Relaxed structures: Sc5InN6

Films of Sc5InN6 with (100) faces were cut to different thicknesses. Each has the bulk's composition, and bare surfaces. Indices refer to the conventional cell of the ordered crystal (C2/m). On the cubic axes of the simpler crystal in which Sc and In aren't told apart, (100) is of the type {110}. The in-plane lattice was held at the bulk's, and all atoms relaxed.

Sc5InN6 (C2/m), relaxed in r2SCAN (VASP):
{"group": "C2/m", "cell": {"a": 10.154, "b": 4.535, "c": 6.42, "beta": 108.52}, "sites": [["In", "2c", 0, 0, 0.5], ["N", "2b", 0, 0.5, 0], ["N", "2d", 0, 0.5, 0.5], ["N", "4i", 0.1698, 0, 0.8415], ["N", "4i", 0.1726, 0, 0.3297], ["Sc", "2a", 0, 0, 0], ["Sc", "4i", 0.167, 0.5, 0.8345], ["Sc", "4i", 0.1671, 0.5, 0.3331]]}

Sc5InN6 (C2/m), relaxed in PBEsol (VASP):
{"group": "C2/m", "cell": {"a": 10.084, "b": 4.501, "c": 6.376, "beta": 108.54}, "sites": [["In", "2c", 0, 0, 0.5], ["N", "2b", 0, 0.5, 0], ["N", "2d", 0, 0.5, 0.5], ["N", "4i", 0.1702, 0, 0.8427], ["N", "4i", 0.1734, 0, 0.3293], ["Sc", "2a", 0, 0, 0], ["Sc", "4i", 0.167, 0.5, 0.8348], ["Sc", "4i", 0.1671, 0.5, 0.3331]]}

The (100) surface of Sc5InN6 (C2/m), 4.8 Å film, relaxed in r2SCAN (VASP):
12
Lattice="4.5346 0 0 0 6.4205 0 0 0 16.3159" pbc="T T F"
N 2.267 3.257 6.58
N 2.267 6.354 6.58
Sc 0 3.203 6.659
Sc 0 6.409 6.659
N 0 1.596 8.158
In 2.267 1.596 8.158
N 0 4.806 8.158
Sc 2.267 4.806 8.158
Sc 0 3.203 9.657
N 2.267 3.257 9.736
Sc 0 6.409 9.657
N 2.267 6.354 9.736

The (100) surface of Sc5InN6 (C2/m), 4.8 Å film, relaxed in PBEsol (VASP):
12
Lattice="4.501 0 0 0 6.3761 0 0 0 16.3159" pbc="T T F"
N 2.25 3.245 6.581
N 2.25 6.3 6.581
Sc 0 3.182 6.669
Sc 0 6.363 6.669
N 0 1.585 8.158
In 2.25 1.585 8.158
N 0 4.773 8.158
Sc 2.25 4.773 8.158
Sc 0 3.182 9.647
Sc 0 6.363 9.647
N 2.25 3.245 9.735
N 2.25 6.3 9.735

The (100) surface of Sc5InN6 (C2/m), 9.6 Å film, relaxed in r2SCAN (VASP):
24
Lattice="4.5346 0 0 0 6.4205 0 0 0 21.096" pbc="T T F"
N 2.267 3.274 6.582
N 2.267 6.341 6.587
Sc 0 3.203 6.675
Sc 0 6.408 6.677
N 0 1.593 8.049
In 2.267 1.598 8.008
N 0 4.807 8.044
Sc 2.267 4.805 8.016
Sc 0 3.203 9.813
N 2.267 3.22 9.84
Sc 0 6.401 9.824
N 2.267 6.382 9.86
N 0 1.615 11.236
Sc 2.267 1.596 11.271
N 0 4.777 11.256
Sc 2.267 4.794 11.283
N 2.267 6.404 13.047
Sc 0 3.192 13.08
N 2.267 3.19 13.052
In 0 6.399 13.088
Sc 2.267 1.589 14.419
Sc 2.267 4.794 14.421
N 0 1.656 14.509
N 0 4.723 14.514

The (100) surface of Sc5InN6 (C2/m), 9.6 Å film, relaxed in PBEsol (VASP):
24
Lattice="4.501 0 0 0 6.3761 0 0 0 21.096" pbc="T T F"
N 2.25 3.263 6.606
N 2.25 6.288 6.611
Sc 0 3.183 6.703
Sc 0 6.363 6.705
In 2.25 1.588 8.031
Sc 2.25 4.773 8.049
N 0 1.582 8.068
N 0 4.776 8.069
Sc 0 3.183 9.813
N 2.25 3.202 9.848
Sc 0 6.355 9.829
N 2.25 6.333 9.873
N 0 1.609 11.223
N 0 4.739 11.248
Sc 2.25 1.587 11.267
Sc 2.25 4.758 11.283
Sc 0 3.169 13.047
N 2.25 3.166 13.027
N 2.25 6.359 13.028
In 0 6.354 13.065
Sc 2.25 1.578 14.391
Sc 2.25 4.759 14.393
N 0 1.654 14.485
N 0 4.679 14.49

The (100) surface of Sc5InN6 (C2/m), 14.3 Å film, relaxed in r2SCAN (VASP):
36
Lattice="4.5346 0 0 0 6.4205 0 0 0 25.8761" pbc="T T F"
N 2.267 3.271 6.556
N 2.267 6.34 6.563
Sc 0 3.199 6.651
Sc 0 6.404 6.653
N 0 1.587 8.041
In 2.267 1.596 8
N 0 4.806 8.038
Sc 2.267 4.8 8.01
Sc 0 3.197 9.768
N 2.267 3.217 9.786
Sc 0 6.399 9.778
N 2.267 6.379 9.816
N 0 1.629 11.262
Sc 2.267 1.592 11.309
N 0 4.755 11.277
Sc 2.267 4.789 11.308
Sc 0 3.191 12.938
N 2.267 3.191 12.938
In 0 6.401 12.938
N 2.267 6.401 12.938
N 0 1.627 14.599
Sc 2.267 1.594 14.568
N 0 4.753 14.615
Sc 2.267 4.791 14.567
N 2.267 0.004 16.06
Sc 0 3.185 16.109
N 2.267 3.165 16.09
Sc 0 6.404 16.098
N 0 1.576 17.838
N 0 4.795 17.835
Sc 2.267 1.582 17.866
In 2.267 4.786 17.876
Sc 0 3.183 19.225
Sc 0 6.399 19.224
N 2.267 0.043 19.313
N 2.267 3.111 19.32

The (100) surface of Sc5InN6 (C2/m), 14.3 Å film, relaxed in PBEsol (VASP):
36
Lattice="4.501 0 0 0 6.3761 0 0 0 25.8761" pbc="T T F"
N 2.25 3.265 6.598
N 2.25 6.289 6.607
Sc 0 3.182 6.697
Sc 0 6.362 6.7
In 2.25 1.589 8.039
N 0 1.579 8.078
N 0 4.778 8.082
Sc 2.25 4.771 8.062
Sc 0 3.178 9.791
N 2.25 3.201 9.814
N 2.25 6.331 9.85
Sc 0 6.354 9.803
N 0 1.624 11.268
Sc 2.25 1.582 11.322
N 0 4.717 11.286
Sc 2.25 4.754 11.324
Sc 0 3.169 12.938
N 2.25 3.169 12.938
In 0 6.357 12.938
N 2.25 6.357 12.938
N 0 1.621 14.59
Sc 2.25 1.584 14.552
N 0 4.714 14.609
Sc 2.25 4.756 14.554
N 2.25 0.007 16.026
N 2.25 3.137 16.062
Sc 0 3.16 16.085
Sc 0 6.36 16.073
N 0 1.561 17.794
Sc 2.25 1.568 17.815
In 2.25 4.749 17.837
N 0 4.759 17.798
Sc 0 3.156 19.179
Sc 0 6.353 19.177
N 2.25 0.049 19.27
N 2.25 3.074 19.278
